Relaxed structures: Al2TaNbO8

In Al2TaNbO8, one Ta atom in 4 was replaced by Hf or W. All runs used one cell of 48 atoms, in which the atoms and the lattice relaxed.

Hf substituting for Ta in Al2TaNbO8 (Pnc2), 1 in 4, spin-polarized, relaxed in r2SCAN:
48
Lattice="-4.7739 4.4902 0 4.7795 4.4961 0 0.0028 4.4932 -11.321" pbc="T T T"
O 3.253 7.726 -10.746
O -1.559 7.795 -10.671
O -3.207 10.175 -10.671
O 1.535 10.249 -10.746
Al 0.004 6.74 -10.553
Al 0.007 11.233 -10.597
Ta -2.383 8.985 -9.411
Hf 2.394 8.988 -9.433
O -0.762 5.756 -9.178
O 0.771 7.723 -9.178
O -3.963 7.755 -9.213
O -0.802 10.214 -9.213
O 1.594 5.495 -7.771
O -1.586 7.985 -7.771
O 3.219 7.946 -7.729
O 1.568 10.03 -7.729
Nb 0.004 6.74 -7.569
Nb 0.007 11.233 -7.518
Al -2.383 8.985 -6.383
Al 2.394 8.988 -6.392
O 0.831 3.454 -6.296
O -0.825 5.532 -6.309
O 0.833 7.947 -6.309
O -0.823 10.025 -6.296
O -1.556 3.452 -4.999
O -3.215 5.532 -4.999
O 1.565 5.545 -5.009
O -1.557 7.935 -5.009
Al 0 4.506 -4.915
Al 0.009 8.974 -4.915
Ta -2.385 6.73 -3.761
Ta 2.393 6.75 -3.761
O 0.815 3.483 -3.553
O 3.968 5.506 -3.553
O -0.812 5.511 -3.545
O 0.821 7.969 -3.545
O -1.562 3.244 -2.128
O -3.209 5.739 -2.128
O 1.589 5.729 -2.138
O -1.58 7.75 -2.138
Nb 0.032 4.485 -1.891
Nb -0.023 8.994 -1.891
O -0.831 5.665 -0.695
Al -2.38 6.725 -0.74
Al 2.388 6.755 -0.74
O 0.839 7.814 -0.695
O -0.827 1.205 -0.635
O 0.83 3.288 -0.635

Hf substituting for Ta in Al2TaNbO8 (Pnc2), 1 in 4, spin-polarized, relaxed in PBE:
48
Lattice="-4.8172 4.5243 0 4.8223 4.5297 0 0.0026 4.527 -11.4224" pbc="T T T"
O 3.281 7.785 -10.84
O -1.575 7.856 -10.761
O -3.235 10.249 -10.761
O 1.549 10.325 -10.84
Al 0.006 11.318 -10.685
Al 0.004 6.79 -10.645
Ta -2.405 9.053 -9.489
Hf 2.415 9.055 -9.518
O -0.773 5.801 -9.258
O -3.997 7.816 -9.291
O 0.78 7.78 -9.258
O -0.813 10.29 -9.291
O 1.605 5.536 -7.84
O -1.597 8.045 -7.84
O 3.253 8.006 -7.801
O 1.577 10.105 -7.801
Nb 0.004 6.791 -7.643
Nb 0.006 11.318 -7.59
Al 2.415 9.055 -6.453
O 0.835 3.476 -6.357
O -0.829 5.578 -6.373
O 0.837 8.003 -6.373
Al -2.405 9.053 -6.441
O -0.827 10.105 -6.357
O -1.573 3.476 -5.04
Al -0.001 4.541 -4.958
O -3.241 5.575 -5.04
O 1.581 5.588 -5.048
O -1.574 7.993 -5.048
Al 0.009 9.04 -4.958
Ta -2.409 6.779 -3.789
Ta 2.417 6.802 -3.789
O 0.823 3.511 -3.584
O 4.002 5.546 -3.584
O -0.824 5.551 -3.575
O 0.832 8.03 -3.575
O 1.596 5.77 -2.16
O -1.589 7.811 -2.16
O -1.574 3.265 -2.149
O -3.241 5.786 -2.149
Nb 0.034 4.521 -1.912
Nb -0.026 9.06 -1.912
O -0.837 5.703 -0.711
Al -2.4 6.776 -0.746
Al 2.408 6.805 -0.746
O 0.844 7.878 -0.711
O -0.832 1.21 -0.648
O 0.834 3.317 -0.648

W substituting for Ta in Al2TaNbO8 (Pnc2), 1 in 4, spin-polarized, relaxed in r2SCAN:
48
Lattice="-4.7511 4.4726 0 4.7519 4.4735 0 0.0004 4.473 -11.2979" pbc="T T T"
O -1.546 7.752 -10.651
O 3.166 7.754 -10.656
O -3.204 10.14 -10.651
O 1.587 10.139 -10.656
Al 0.001 6.71 -10.558
Al 0.001 11.183 -10.537
Ta -2.375 8.946 -9.397
W 2.377 8.946 -9.369
O -0.836 5.7 -9.187
O -3.948 7.726 -9.184
O 0.838 7.72 -9.187
O -0.802 10.165 -9.184
O 1.578 5.482 -7.766
O -1.577 7.937 -7.766
O 3.181 7.947 -7.782
O 1.572 9.945 -7.782
Nb 0.001 6.71 -7.536
Nb 0.001 11.183 -7.531
Al -2.375 8.946 -6.384
Al 2.377 8.946 -6.382
O 0.821 3.432 -6.299
O -0.82 5.511 -6.302
O 0.821 7.908 -6.302
O -0.82 9.987 -6.299
O -3.198 5.516 -5.011
O 1.553 5.515 -5.006
O -1.552 7.904 -5.006
O 3.2 7.903 -5.011
Al 0 4.474 -4.898
Al 0.001 8.945 -4.898
Ta -2.38 6.711 -3.75
Ta 2.381 6.708 -3.75
O 0.803 3.457 -3.54
O -0.807 5.487 -3.54
O 3.949 5.489 -3.54
O 0.808 7.932 -3.54
O -1.579 3.245 -2.116
O -3.172 5.7 -2.116
O 1.571 5.698 -2.122
O -1.57 7.722 -2.122
Nb -0.006 4.479 -1.884
Nb 0.007 8.94 -1.884
O -0.811 1.195 -0.655
O 0.811 3.278 -0.655
Al -2.378 6.72 -0.735
Al 2.379 6.699 -0.735
O -0.818 5.676 -0.641
O 0.819 7.743 -0.641

W substituting for Ta in Al2TaNbO8 (Pnc2), 1 in 4, spin-polarized, relaxed in PBE:
48
Lattice="-4.8057 4.505 0 4.8039 4.503 0 -0.0009 4.504 -11.3773" pbc="T T T"
O -1.574 7.804 -10.725
O 3.209 7.82 -10.691
O -3.235 10.213 -10.725
O 1.593 10.195 -10.691
Al -0.001 6.756 -10.636
Al -0.002 11.26 -10.612
Ta -2.404 9.009 -9.457
W 2.401 9.008 -9.422
O -0.829 5.731 -9.262
O -3.99 7.777 -9.252
O 0.827 7.781 -9.262
O -0.819 10.24 -9.252
O 3.21 8.008 -7.853
O 1.591 10.007 -7.853
O 1.592 5.521 -7.826
O -1.595 7.991 -7.826
Nb -0.001 6.756 -7.604
Nb -0.002 11.26 -7.598
O -0.831 5.552 -6.359
O 0.828 7.96 -6.359
Al -2.404 9.009 -6.43
Al 2.401 9.008 -6.426
O 0.825 3.456 -6.345
O -0.828 10.056 -6.345
O -3.232 5.558 -5.042
O 1.571 5.556 -5.034
O -1.574 7.956 -5.034
O 3.229 7.954 -5.042
Al 0 4.504 -4.937
Al -0.002 9.008 -4.937
Ta -2.408 6.759 -3.77
Ta 2.405 6.753 -3.77
O 0.815 3.483 -3.559
O -0.819 5.524 -3.563
O 3.988 5.524 -3.559
O 0.816 7.988 -3.563
O -1.593 3.271 -2.131
O -3.214 5.738 -2.131
O 1.585 5.739 -2.128
O -1.587 7.773 -2.128
Nb -0.009 4.511 -1.905
Nb 0.006 9.001 -1.905
O -0.824 1.197 -0.667
O 0.823 3.307 -0.667
Al -2.409 6.761 -0.738
Al 2.406 6.751 -0.738
O -0.825 5.717 -0.648
O 0.822 7.795 -0.648
